Relaxed structures: InB3P3As

Hydrostatic pressure was applied to InB3P3As. The atoms and the lattice relaxed at each pressure.

InB3P3As (Cm), at 2 GPa, relaxed in r2SCAN (VASP):
{"group": "Cm", "cell": {"a": 12.934, "b": 3.422, "c": 6.096, "beta": 116.05}, "sites": [["As", "2a", 0.0614, 0.5, 0.8603], ["B", "2a", 0.0013, 0, 0.6511], ["B", "2a", 0.2408, 0.5, 0.0674], ["B", "2a", 0.2581, 0, 0.5976], ["In", "2a", 0.4938, 0, 0.1743], ["P", "2a", 0.0885, 0, 0.4599], ["P", "2a", 0.29, 0, 0.96], ["P", "2a", 0.3161, 0.5, 0.4794]]}

InB3P3As (Cm), at 2 GPa, relaxed in PBEsol (VASP):
{"group": "Cm", "cell": {"a": 12.883, "b": 3.398, "c": 6.063, "beta": 116.06}, "sites": [["As", "2a", 0.0612, 0.5, 0.8593], ["B", "2a", 0.0002, 0, 0.6489], ["B", "2a", 0.2411, 0.5, 0.0703], ["B", "2a", 0.2594, 0, 0.5983], ["In", "2a", 0.493, 0, 0.1736], ["P", "2a", 0.0898, 0, 0.4619], ["P", "2a", 0.2889, 0, 0.9594], ["P", "2a", 0.3163, 0.5, 0.4781]]}

InB3P3As (Cm), at 4 GPa, relaxed in r2SCAN (VASP):
{"group": "Cm", "cell": {"a": 12.878, "b": 3.402, "c": 6.058, "beta": 116.04}, "sites": [["As", "2a", 0.0613, 0.5, 0.8602], ["B", "2a", 0.001, 0, 0.6504], ["B", "2a", 0.2408, 0.5, 0.0688], ["B", "2a", 0.2586, 0, 0.5976], ["In", "2a", 0.4933, 0, 0.1741], ["P", "2a", 0.0891, 0, 0.4602], ["P", "2a", 0.2896, 0, 0.9601], ["P", "2a", 0.3162, 0.5, 0.4788]]}

InB3P3As (Cm), at 4 GPa, relaxed in PBEsol (VASP):
{"group": "Cm", "cell": {"a": 12.827, "b": 3.378, "c": 6.026, "beta": 116.04}, "sites": [["As", "2a", 0.061, 0.5, 0.8593], ["B", "2a", 0.0001, 0, 0.6481], ["B", "2a", 0.241, 0.5, 0.0716], ["B", "2a", 0.26, 0, 0.5983], ["In", "2a", 0.4923, 0, 0.1736], ["P", "2a", 0.0906, 0, 0.4623], ["P", "2a", 0.2885, 0, 0.9593], ["P", "2a", 0.3165, 0.5, 0.4776]]}

InB3P3As (Cm), at 6 GPa, relaxed in r2SCAN (VASP):
{"group": "Cm", "cell": {"a": 12.824, "b": 3.384, "c": 6.023, "beta": 116.02}, "sites": [["As", "2a", 0.0611, 0.5, 0.8601], ["B", "2a", 0.0009, 0, 0.6497], ["B", "2a", 0.2407, 0.5, 0.0699], ["B", "2a", 0.2592, 0, 0.5976], ["In", "2a", 0.4927, 0, 0.174], ["P", "2a", 0.0897, 0, 0.4604], ["P", "2a", 0.2892, 0, 0.96], ["P", "2a", 0.3164, 0.5, 0.4783]]}

InB3P3As (Cm), at 6 GPa, relaxed in PBEsol (VASP):
{"group": "Cm", "cell": {"a": 12.775, "b": 3.358, "c": 5.991, "beta": 116.02}, "sites": [["As", "2a", 0.0608, 0.5, 0.8593], ["B", "2a", 0.2409, 0.5, 0.0726], ["B", "2a", 0.2607, 0, 0.5984], ["B", "2a", 0.5, 0.5, 0.6473], ["In", "2a", 0.4917, 0, 0.1736], ["P", "2a", 0.0913, 0, 0.4626], ["P", "2a", 0.288, 0, 0.9592], ["P", "2a", 0.3167, 0.5, 0.4771]]}
